WMoTiSi3 (Amm2)

WMoTiSi3 was modelled from WMoGeSi3 (Amm2; itself made from WSi2 by substitution) by replacing Ge by Ti.

r2SCAN: meta-GGA DFT (VASP), gave the structure
PBEsol: plane-wave DFT (VASP), relaxed for itself
MACE-MPA-0: machine-learned potential, relaxed for itself

Computing times, on virtual CPUs of a shared Intel Xeon server
Method | k-points | One run
r2SCAN (VASP) | 9×10×10 | not given
r2SCAN (GPAW) | 9×10×10 | 3.7 min on 8 CPUs
PBEsol (VASP) | 9×10×10 | not given
TPSS (VASP) | 9×10×10 | not given
MACE-MPA-0 | n/a | under 1 s on 1 CPU
One run is the wall time to compute the 6-atom cell from scratch, at fixed geometry with those k-points, plus any analysis of its bands, orbitals and charges, which differs between methods.

The density of states is a broadened average over interpolated bands, and can be 20% or more from the value at the Fermi level itself.

Property | r2SCAN | PBEsol | MACE-MPA-0
Formation energy (eV/atom) | −0.284 | −0.383 | −0.337
Volume per atom (Å³) | 14.26 | 14.08 | 14.20
Bulk modulus (GPa) | n/a | n/a | 219
Density of states at E_F (states/eV per atom) | 0.14 | 0.16 | n/a

It has no band gap in r2SCAN, and the states at the Fermi level are mainly Ti d, Mo d and W d.

At 0 K, MACE-MPA-0 finds no imaginary vibration in a supercell of 48 atoms.

The crystal is orthorhombic (Amm2). Its primitive cell in fractional coordinates:
a, b, c = 4.556, 4.69, 4.69 Å; α, β, γ = 58.61°, 90°, 90°
Si 0 0.3425 0.3425
Si 0.5 0.163 0.163
Si 0.5 0.8358 0.8358
Ti 0 0.6683 0.6683
Mo 0.5 0.4977 0.4977
W 0 0.9927 0.9927